Relaxed structures: SnGe3S4

Biaxial strain was applied to SnGe3S4 in the (001) plane. Positive strain is tensile. Indices refer to the conventional cell of the ordered crystal (Pm). The atoms and the rest of the lattice relaxed, so that the only stress is the imposed one.

SnGe3S4 (Pm), -2.4% biaxial strain in the (001) plane, relaxed in r2SCAN+rVV10:
{"group": "Pm", "cell": {"a": 4.325, "b": 3.605, "c": 10.844, "beta": 90.05}, "sites": [["Ge", "1a", 0.729, 0, 0.4946], ["Ge", "1b", 0.2249, 0.5, 0.2492], ["Ge", "1b", 0.4686, 0.5, 0.7354], ["S", "1a", 0.1005, 0, 0.7584], ["S", "1a", 0.593, 0, 0.2725], ["S", "1b", 0.0962, 0.5, 0.4658], ["S", "1b", 0.5743, 0.5, 0.9555], ["Sn", "1a", 0.9905, 0, 0]]}

SnGe3S4 (Pm), -2.4% biaxial strain in the (001) plane, relaxed in rVV10:
{"group": "Pm", "cell": {"a": 4.326, "b": 3.717, "c": 11.097, "beta": 90.27}, "sites": [["Ge", "1a", 0.7397, 0, 0.494], ["Ge", "1b", 0.2328, 0.5, 0.2498], ["Ge", "1b", 0.459, 0.5, 0.7362], ["S", "1a", 0.0828, 0, 0.7572], ["S", "1a", 0.6087, 0, 0.271], ["S", "1b", 0.1142, 0.5, 0.4671], ["S", "1b", 0.5582, 0.5, 0.9567], ["Sn", "1a", 0.9817, 0, 0.9994]]}

SnGe3S4 (Pm), -1.2% biaxial strain in the (001) plane, relaxed in r2SCAN+rVV10:
{"group": "Pm", "cell": {"a": 4.379, "b": 3.65, "c": 10.777, "beta": 90.05}, "sites": [["Ge", "1a", 0.7322, 0, 0.4946], ["Ge", "1b", 0.2284, 0.5, 0.2484], ["Ge", "1b", 0.4667, 0.5, 0.7357], ["S", "1a", 0.1044, 0, 0.7582], ["S", "1a", 0.59, 0, 0.2726], ["S", "1b", 0.0933, 0.5, 0.4653], ["S", "1b", 0.5764, 0.5, 0.9567], ["Sn", "1a", 0.9856, 0, 0.9998]]}

SnGe3S4 (Pm), -1.2% biaxial strain in the (001) plane, relaxed in rVV10:
{"group": "Pm", "cell": {"a": 4.379, "b": 3.762, "c": 11.029, "beta": 90.26}, "sites": [["Ge", "1a", 0.7419, 0, 0.4939], ["Ge", "1b", 0.2355, 0.5, 0.2493], ["Ge", "1b", 0.458, 0.5, 0.7365], ["S", "1a", 0.0876, 0, 0.7569], ["S", "1a", 0.6049, 0, 0.2712], ["S", "1b", 0.1103, 0.5, 0.4668], ["S", "1b", 0.5611, 0.5, 0.9579], ["Sn", "1a", 0.9777, 0, 0.9989]]}

SnGe3S4 (Pm), +1.2% biaxial strain in the (001) plane, relaxed in r2SCAN+rVV10:
{"group": "Pm", "cell": {"a": 4.485, "b": 3.738, "c": 10.631, "beta": 90.13}, "sites": [["Ge", "1a", 0.7389, 0, 0.4951], ["Ge", "1b", 0.2344, 0.5, 0.2466], ["Ge", "1b", 0.4622, 0.5, 0.7356], ["S", "1a", 0.1122, 0, 0.7583], ["S", "1a", 0.5834, 0, 0.2728], ["S", "1b", 0.0874, 0.5, 0.4644], ["S", "1b", 0.582, 0.5, 0.9583], ["Sn", "1a", 0.9766, 0, 0.0003]]}

SnGe3S4 (Pm), +1.2% biaxial strain in the (001) plane, relaxed in rVV10:
{"group": "Pm", "cell": {"a": 4.485, "b": 3.854, "c": 10.874, "beta": 90.21}, "sites": [["Ge", "1a", 0.7462, 0, 0.4942], ["Ge", "1b", 0.2403, 0.5, 0.2478], ["Ge", "1b", 0.4556, 0.5, 0.7365], ["S", "1a", 0.098, 0, 0.7568], ["S", "1a", 0.5966, 0, 0.2712], ["S", "1b", 0.1018, 0.5, 0.4662], ["S", "1b", 0.5683, 0.5, 0.9596], ["Sn", "1a", 0.9702, 0, 0.9991]]}

SnGe3S4 (Pm), +2.4% biaxial strain in the (001) plane, relaxed in r2SCAN+rVV10:
{"group": "Pm", "cell": {"a": 4.538, "b": 3.783, "c": 10.547, "beta": 90.09}, "sites": [["Ge", "1a", 0.7409, 0, 0.4954], ["Ge", "1b", 0.2371, 0.5, 0.2457], ["Ge", "1b", 0.4609, 0.5, 0.7352], ["S", "1a", 0.1172, 0, 0.7584], ["S", "1a", 0.5797, 0, 0.2729], ["S", "1b", 0.0831, 0.5, 0.4639], ["S", "1b", 0.5854, 0.5, 0.9588], ["Sn", "1a", 0.9726, 0, 0.001]]}

SnGe3S4 (Pm), +2.4% biaxial strain in the (001) plane, relaxed in rVV10:
{"group": "Pm", "cell": {"a": 4.539, "b": 3.899, "c": 10.786, "beta": 90.15}, "sites": [["Ge", "1a", 0.7475, 0, 0.4947], ["Ge", "1b", 0.2422, 0.5, 0.2471], ["Ge", "1b", 0.4551, 0.5, 0.736], ["S", "1a", 0.1041, 0, 0.7567], ["S", "1a", 0.5918, 0, 0.2714], ["S", "1b", 0.0965, 0.5, 0.4659], ["S", "1b", 0.5728, 0.5, 0.9601], ["Sn", "1a", 0.9671, 0, 0.9995]]}

SnGe3S4 (Pm), +2.4% biaxial strain in the (001) plane, other dimensions held, relaxed in r2SCAN+rVV10:
{"group": "Pm", "cell": {"a": 4.538, "b": 3.783, "c": 10.706, "beta": 90.09}, "sites": [["Ge", "1a", 0.7396, 0, 0.493], ["Ge", "1b", 0.236, 0.5, 0.2478], ["Ge", "1b", 0.4617, 0.5, 0.7373], ["S", "1a", 0.1171, 0, 0.7598], ["S", "1a", 0.5798, 0, 0.2739], ["S", "1b", 0.0831, 0.5, 0.4631], ["S", "1b", 0.5859, 0.5, 0.9578], ["Sn", "1a", 0.9738, 0, 0.9987]]}

SnGe3S4 (Pm), +2.4% biaxial strain in the (001) plane, other dimensions held, relaxed in rVV10:
{"group": "Pm", "cell": {"a": 4.539, "b": 3.899, "c": 10.952, "beta": 90.2}, "sites": [["Ge", "1a", 0.7479, 0, 0.4923], ["Ge", "1b", 0.2425, 0.5, 0.2491], ["Ge", "1b", 0.454, 0.5, 0.7381], ["S", "1a", 0.1019, 0, 0.758], ["S", "1a", 0.5938, 0, 0.2723], ["S", "1b", 0.0985, 0.5, 0.4651], ["S", "1b", 0.5714, 0.5, 0.9591], ["Sn", "1a", 0.967, 0, 0.9974]]}
